Relaxed structures: Zr2Si3C2Ge3

In Zr2Si3C2Ge3, every Zr atom was replaced by Ta or Pb. Each began in the structure of Zr2Si3C2Ge3, and the atoms and the lattice relaxed within its symmetry.

Zr2Si3C2Ge3 (R3m), unstable to distortion according to a learned potential, relaxed in r2SCAN:
{"group": "R3m", "cell": {"a": 3.409, "c": 53.337}, "sites": [["C", "3a", 0, 0, 0.1637], ["C", "3a", 0, 0, 0.5434], ["Ge", "3a", 0, 0, 0.3604], ["Ge", "3a", 0, 0, 0.7623], ["Ge", "3a", 0, 0, 0.9361], ["Si", "3a", 0, 0, 0.1985], ["Si", "3a", 0, 0, 0.4047], ["Si", "3a", 0, 0, 0.5786], ["Zr", "3a", 0, 0, 0.8142], ["Zr", "3a", 0, 0, 0.988]]}

Zr2Si3C2Ge3 (R3m), unstable to distortion according to a learned potential, relaxed in PBE:
{"group": "R3m", "cell": {"a": 3.378, "c": 54.339}, "sites": [["C", "3a", 0, 0, 0.1642], ["C", "3a", 0, 0, 0.5432], ["Ge", "3a", 0, 0, 0.36], ["Ge", "3a", 0, 0, 0.7631], ["Ge", "3a", 0, 0, 0.9371], ["Si", "3a", 0, 0, 0.1985], ["Si", "3a", 0, 0, 0.404], ["Si", "3a", 0, 0, 0.5779], ["Zr", "3a", 0, 0, 0.8143], ["Zr", "3a", 0, 0, 0.9878]]}

Ta2Si3C2Ge3 (R3m), unstable to distortion according to a learned potential, relaxed in r2SCAN:
{"group": "R3m", "cell": {"a": 3.209, "c": 53.644}, "sites": [["C", "3a", 0, 0, 0.4567], ["C", "3a", 0, 0, 0.8363], ["Ge", "3a", 0, 0, 0.0596], ["Ge", "3a", 0, 0, 0.2354], ["Ge", "3a", 0, 0, 0.6418], ["Si", "3a", 0, 0, 0.4219], ["Si", "3a", 0, 0, 0.5977], ["Si", "3a", 0, 0, 0.8016], ["Ta", "3a", 0, 0, 0.0116], ["Ta", "3a", 0, 0, 0.1874]]}

Ta2Si3C2Ge3 (R3m), unstable to distortion according to a learned potential, relaxed in PBE:
{"group": "R3m", "cell": {"a": 3.192, "c": 54.694}, "sites": [["C", "3a", 0, 0, 0.4568], ["C", "3a", 0, 0, 0.8357], ["Ge", "3a", 0, 0, 0.0594], ["Ge", "3a", 0, 0, 0.2344], ["Ge", "3a", 0, 0, 0.6423], ["Si", "3a", 0, 0, 0.4225], ["Si", "3a", 0, 0, 0.5982], ["Si", "3a", 0, 0, 0.8016], ["Ta", "3a", 0, 0, 0.0119], ["Ta", "3a", 0, 0, 0.1871]]}

Pb2Si3C2Ge3 (R3m), unstable to distortion according to a learned potential, relaxed in r2SCAN:
{"group": "R3m", "cell": {"a": 3.522, "c": 55.934}, "sites": [["C", "3a", 0, 0, 0.1643], ["C", "3a", 0, 0, 0.5409], ["Ge", "3a", 0, 0, 0.37], ["Ge", "3a", 0, 0, 0.7661], ["Ge", "3a", 0, 0, 0.9293], ["Pb", "3a", 0, 0, 0.8146], ["Pb", "3a", 0, 0, 0.98], ["Si", "3a", 0, 0, 0.197], ["Si", "3a", 0, 0, 0.4132], ["Si", "3a", 0, 0, 0.5746]]}

Pb2Si3C2Ge3 (R3m), unstable to distortion according to a learned potential, relaxed in PBE:
{"group": "R3m", "cell": {"a": 3.526, "c": 56.383}, "sites": [["C", "3a", 0, 0, 0.1647], ["C", "3a", 0, 0, 0.5411], ["Ge", "3a", 0, 0, 0.3682], ["Ge", "3a", 0, 0, 0.7659], ["Ge", "3a", 0, 0, 0.9302], ["Pb", "3a", 0, 0, 0.8148], ["Pb", "3a", 0, 0, 0.9814], ["Si", "3a", 0, 0, 0.1974], ["Si", "3a", 0, 0, 0.4115], ["Si", "3a", 0, 0, 0.5747]]}
